Relaxed structures from a DFT study of Sb on Al's site in AlP (F-43m)

They can include metastable forms, forms that only their symmetry keeps from distorting, and reference structures, such as a clean host or a free molecule. Many lattices were held, and may come from another functional.

A supercell with the defect (31 Al, 32 P and 1 Sb atoms, charge +2), relaxed in r2SCAN:
64
Lattice="0 10.945 0 -10.945 0 0 0 0 10.945" pbc="T T T"
Al -5.473 0 0
Sb 0 0 0
Al -2.784 2.784 0.046
Al -5.473 5.473 0
Al -0.001 5.473 0
Al -8.162 8.162 0.046
P -9.501 1.445 1.444
P -4.116 1.369 1.369
P -6.837 4.109 1.377
P -1.369 4.116 1.369
P -9.577 6.83 1.369
P -4.109 6.837 1.377
P -1.445 9.501 1.444
P -6.83 9.577 1.369
Al -5.472 2.745 2.744
Al -8.201 5.474 2.744
Al -2.745 5.472 2.744
Al -5.474 8.201 2.744
Al -2.784 0.047 2.784
Al -0.047 2.784 2.784
Al -10.899 8.162 2.784
Al -8.162 10.899 2.784
P -6.837 1.377 4.108
P -1.369 1.369 4.115
P -9.569 4.109 4.108
P -4.107 4.107 4.106
P -6.839 6.839 4.106
P -1.377 6.837 4.108
P -9.577 9.577 4.115
P -4.109 9.569 4.108
Al -5.473 0 5.473
Al -0.001 0 5.473
Al -8.201 2.745 5.474
Al -2.745 2.745 5.471
Al -5.473 5.473 5.473
Al -0.001 5.473 5.473
Al -8.201 8.201 5.471
Al -2.745 8.201 5.474
P -9.577 1.369 6.83
P -4.109 1.377 6.837
P -6.839 4.107 6.839
P -1.377 4.109 6.837
P -9.569 6.837 6.837
P -4.107 6.839 6.839
P -6.837 9.569 6.837
P -1.369 9.577 6.83
Al -8.162 0.047 8.161
Al -5.474 2.745 8.201
Al -10.899 2.784 8.161
Al -8.201 5.472 8.201
Al -2.745 5.474 8.201
Al -5.472 8.201 8.201
Al -0.047 8.162 8.161
Al -2.784 10.899 8.161
P -1.445 1.445 9.501
P -9.501 9.501 9.501
P -6.83 1.369 9.576
P -9.577 4.116 9.576
P -4.109 4.109 9.568
P -6.837 6.837 9.568
P -1.369 6.83 9.576
P -4.116 9.577 9.576
Al -8.162 2.784 10.899
Al -2.784 8.162 10.899

A supercell with the defect (107 Al, 108 P and 1 Sb atoms, charge +2), relaxed in r2SCAN:
216
Lattice="0 16.4175 0 -16.4175 0 0 0 0 16.4175" pbc="T T T"
Al -10.921 0 0
Al -5.496 0 0
Al -8.208 2.742 0
Al -2.789 2.789 0.048
Al -5.481 5.481 0.004
Al 0 5.496 0
Al -13.676 8.209 0
Al -8.209 8.209 -0.001
Al -2.741 8.209 0
Al -10.937 10.937 0.004
Al 0 10.921 0
Al -13.628 13.628 0.048
Al -8.209 13.676 0
Sb -0.002 16.416 0.002
P -14.971 1.447 1.443
P -9.572 1.37 1.37
P -4.121 1.369 1.369
P -12.306 4.111 1.379
P -6.843 4.107 1.368
P -1.369 4.121 1.369
P -15.048 6.846 1.37
P -9.576 6.842 1.37
P -4.107 6.842 1.368
P -12.311 9.575 1.368
P -6.842 9.575 1.371
P -1.37 9.572 1.37
P -15.049 12.296 1.369
P -9.575 12.31 1.368
P -4.112 12.305 1.38
P -12.296 15.049 1.369
P -6.846 15.047 1.37
P -1.449 14.969 1.449
Al -8.209 0 2.741
Al -10.93 2.738 2.738
Al -5.488 2.749 2.749
Al -13.679 5.487 2.738
Al -8.209 5.476 2.739
Al -2.749 5.488 2.749
Al -10.941 8.209 2.739
Al -5.477 8.208 2.74
Al 0 8.209 2.741
Al -13.669 10.929 2.749
Al -8.209 10.941 2.74
Al -2.739 10.929 2.739
Al -10.929 13.669 2.749
Al -5.488 13.678 2.739
Al -2.791 0.048 2.791
Al -0.048 2.789 2.789
Al -16.369 13.626 2.791
Al -13.628 16.369 2.789
P -12.307 1.378 4.111
P -6.843 1.367 4.107
P -1.369 1.369 4.121
P -15.039 4.111 4.111
P -9.575 4.106 4.106
P -4.107 4.106 4.107
P -12.311 6.842 4.106
P -6.842 6.841 4.106
P -1.368 6.843 4.107
P -15.05 9.575 4.107
P -9.577 9.576 4.106
P -4.107 9.574 4.107
P -12.311 12.311 4.107
P -6.843 12.31 4.107
P -1.38 12.305 4.113
P -15.049 15.048 4.121
P -9.575 15.05 4.107
P -4.112 15.038 4.113
Al -5.482 0.004 5.482
Al 0 0 5.496
Al -13.679 2.739 5.486
Al -8.209 2.739 5.476
Al -2.749 2.749 5.488
Al -10.942 5.475 5.475
Al -5.477 5.477 5.477
Al -0.004 5.481 5.481
Al -13.678 8.209 5.476
Al -8.209 8.209 5.475
Al -2.74 8.208 5.477
Al -16.413 10.936 5.482
Al -10.941 10.94 5.477
Al -5.476 10.942 5.476
Al -13.669 13.669 5.488
Al -8.209 13.678 5.477
Al -2.739 13.678 5.488
Al -10.937 16.414 5.481
P -15.048 1.369 6.845
P -9.576 1.37 6.841
P -4.107 1.367 6.843
P -12.311 4.106 6.842
P -6.841 4.105 6.841
P -1.368 4.107 6.843
P -15.048 6.842 6.841
P -9.577 6.841 6.841
P -4.106 6.841 6.842
P -12.312 9.576 6.841
P -6.842 9.576 6.842
P -1.371 9.575 6.842
P -15.05 12.31 6.843
P -9.577 12.312 6.842
P -4.107 12.31 6.843
P -12.311 15.05 6.843
P -6.842 15.047 6.842
P -1.37 15.048 6.846
Al -13.676 0 8.208
Al -8.209 0.001 8.209
Al -2.741 0 8.209
Al -10.94 2.74 8.208
Al -5.476 2.739 8.209
Al 0 2.742 8.208
Al -13.678 5.477 8.208
Al -8.208 5.475 8.208
Al -2.739 5.476 8.209
Al -10.942 8.209 8.208
Al -5.475 8.209 8.209
Al 0.001 8.209 8.209
Al -13.678 10.941 8.209
Al -8.209 10.943 8.209
Al -2.74 10.941 8.209
Al -10.941 13.678 8.209
Al -5.477 13.678 8.209
Al 0 13.676 8.209
P -12.31 1.368 9.574
P -6.841 1.37 9.576
P -1.37 1.37 9.572
P -15.05 4.107 9.574
P -9.576 4.106 9.576
P -4.106 4.106 9.575
P -12.312 6.842 9.576
P -6.841 6.841 9.577
P -1.37 6.842 9.576
P -15.048 9.576 9.576
P -9.577 9.576 9.577
P -4.106 9.576 9.577
P -12.311 12.311 9.575
P -6.842 12.312 9.577
P -1.368 12.31 9.575
P -15.048 15.048 9.572
P -9.576 15.047 9.576
P -4.107 15.05 9.575
Al -10.936 0.005 10.936
Al 0 0 10.921
Al -8.208 2.74 10.94
Al -2.738 2.738 10.93
Al -13.667 2.75 10.928
Al -16.413 5.481 10.936
Al -10.94 5.478 10.94
Al -5.475 5.475 10.942
Al -13.678 8.21 10.94
Al -8.208 8.209 10.942
Al -2.739 8.209 10.941
Al -10.942 10.943 10.942
Al -5.477 10.94 10.941
Al -0.004 10.937 10.937
Al -13.679 13.679 10.93
Al -8.209 13.678 10.941
Al -2.749 13.669 10.929
Al -5.481 16.414 10.937
P -15.047 1.37 12.295
P -9.574 1.368 12.31
P -4.111 1.378 12.307
P -12.31 4.107 12.31
P -6.842 4.106 12.311
P -1.379 4.111 12.306
P -15.05 6.843 12.31
P -9.576 6.842 12.312
P -4.106 6.842 12.311
P -12.311 9.575 12.311
P -6.841 9.576 12.312
P -1.368 9.575 12.311
P -15.039 12.307 12.307
P -9.575 12.311 12.311
P -4.107 12.311 12.311
P -12.306 15.039 12.306
P -6.843 15.05 12.311
P -1.369 15.049 12.296
Al -13.627 0.051 13.627
Al -16.367 2.791 13.627
Al -0.048 13.628 13.628
Al -2.789 16.369 13.628
Al -8.208 0 13.676
Al -5.486 2.739 13.679
Al -10.928 2.75 13.667
Al -13.667 5.49 13.667
Al -8.208 5.477 13.678
Al -2.738 5.487 13.679
Al -10.94 8.21 13.678
Al -5.476 8.209 13.678
Al 0 8.209 13.676
Al -13.679 10.931 13.679
Al -8.209 10.941 13.678
Al -2.749 10.929 13.669
Al -10.93 13.679 13.679
Al -5.488 13.669 13.669
P -12.295 1.37 15.047
P -6.845 1.369 15.048
P -1.443 1.447 14.971
P -15.047 4.123 15.047
P -9.574 4.107 15.05
P -4.111 4.111 15.039
P -12.31 6.843 15.05
P -6.841 6.842 15.048
P -1.37 6.846 15.048
P -15.048 9.572 15.048
P -9.576 9.576 15.048
P -12.307 12.307 15.039
P -1.369 12.296 15.049
P -14.971 14.974 14.971
P -9.572 15.048 15.048
P -4.121 15.048 15.049
P -4.107 9.574 15.05
P -6.843 12.31 15.05
Al -13.627 2.791 16.367
Al -10.936 5.481 16.413
Al -5.482 10.936 16.413
Al -2.791 13.626 16.369

A supercell with the defect (31 Al, 32 P and 1 Sb atoms, charge +2), relaxed in HSE06 with r2SCAN's correction to the forces for the k-mesh:
64
Lattice="0 10.9393 0 -10.9393 0 0 0 0 10.9393" pbc="T T T"
Al -5.469 0 0
Al -2.781 2.782 0.047
Al -5.469 5.471 0
Al 0 5.47 0
Al -8.158 8.158 0.047
P -9.505 1.434 1.438
P -4.115 1.368 1.369
P -6.834 4.105 1.376
P -1.369 4.113 1.369
P -9.572 6.825 1.369
P -4.105 6.835 1.375
P -1.433 9.506 1.433
P -6.826 9.571 1.369
Al -5.469 2.744 2.742
Al -8.196 5.471 2.742
Al -2.742 5.47 2.742
Al -5.469 8.197 2.742
Al -2.779 0.048 2.779
Al -0.047 2.782 2.781
Al -10.891 8.16 2.779
Al -8.158 10.892 2.781
P -6.834 1.375 4.106
P -1.369 1.368 4.115
P -9.564 4.105 4.106
P -4.104 4.104 4.104
P -6.835 6.835 4.104
P -1.375 6.835 4.105
P -9.572 9.571 4.115
P -4.105 9.564 4.105
Al -5.469 0 5.469
Al 0 0.001 5.469
Al -8.197 2.743 5.471
Al -2.742 2.744 5.469
Al -5.469 5.47 5.469
Al 0 5.471 5.469
Al -8.196 8.197 5.469
Al -2.742 8.197 5.469
P -9.572 1.367 6.827
P -4.106 1.375 6.834
P -6.836 4.103 6.836
P -1.376 4.105 6.834
P -9.564 6.833 6.834
P -4.104 6.835 6.835
P -6.834 9.563 6.834
P -1.369 9.571 6.826
Al -8.158 0.046 8.158
Al -5.471 2.743 8.196
Al -10.893 2.781 8.158
Al -8.197 5.469 8.197
Al -2.742 5.471 8.196
Al -5.469 8.197 8.196
Al -0.047 8.158 8.158
Al -2.781 10.892 8.158
P -1.437 1.434 9.505
P -9.505 9.502 9.505
P -6.827 1.367 9.572
P -9.572 4.112 9.572
P -4.106 4.105 9.564
P -6.834 6.833 9.564
P -1.369 6.825 9.572
P -4.115 9.571 9.572
Sb -10.937 0.002 10.937
Al -8.158 2.781 10.893
Al -2.779 8.16 10.891

A supercell with the defect (31 Al, 32 P and 1 Sb atoms, charge +2), relaxed in PBEsol with r2SCAN's correction to the forces for the k-mesh:
64
Lattice="0 10.9427 0 -10.9427 0 0 0 0 10.9427" pbc="T T T"
Al -5.471 0 0
Sb 0 -0.001 0.001
Al -2.782 2.782 0.047
Al -5.471 5.472 -0.001
Al 0 5.472 0
Al -8.16 8.161 0.047
P -9.496 1.447 1.446
P -4.116 1.367 1.369
P -6.836 4.107 1.378
P -1.369 4.115 1.369
P -9.575 6.826 1.369
P -4.109 6.834 1.378
P -1.449 9.494 1.449
P -6.828 9.574 1.369
Al -5.469 2.744 2.743
Al -8.199 5.473 2.743
Al -2.743 5.47 2.743
Al -5.473 8.2 2.743
Al -2.783 0.047 2.783
Al -0.047 2.782 2.782
Al -10.895 8.16 2.783
Al -8.16 10.896 2.782
P -6.836 1.377 4.107
P -1.369 1.367 4.116
P -9.566 4.107 4.107
P -4.106 4.105 4.106
P -6.838 6.837 4.106
P -1.378 6.834 4.109
P -9.575 9.574 4.116
P -4.109 9.564 4.109
Al -5.471 0.001 5.471
Al 0 0 5.471
Al -8.198 2.744 5.472
Al -2.743 2.744 5.469
Al -5.471 5.472 5.471
Al 0.001 5.472 5.471
Al -8.199 8.2 5.469
Al -2.743 8.2 5.473
P -9.575 1.368 6.826
P -4.107 1.377 6.836
P -6.838 4.105 6.838
P -1.378 4.107 6.836
P -9.566 6.835 6.836
P -4.106 6.837 6.838
P -6.836 9.565 6.836
P -1.369 9.574 6.828
Al -8.16 0.049 8.16
Al -5.472 2.744 8.198
Al -10.894 2.783 8.16
Al -8.198 5.471 8.198
Al -2.743 5.474 8.199
Al -5.469 8.2 8.199
Al -0.047 8.161 8.16
Al -2.782 10.896 8.16
P -1.446 1.447 9.496
P -9.496 9.496 9.496
P -6.826 1.368 9.575
P -9.575 4.116 9.575
P -4.107 4.107 9.566
P -6.836 6.835 9.566
P -1.368 6.826 9.575
P -4.116 9.574 9.575
Al -8.16 2.783 10.894
Al -2.782 8.16 10.895
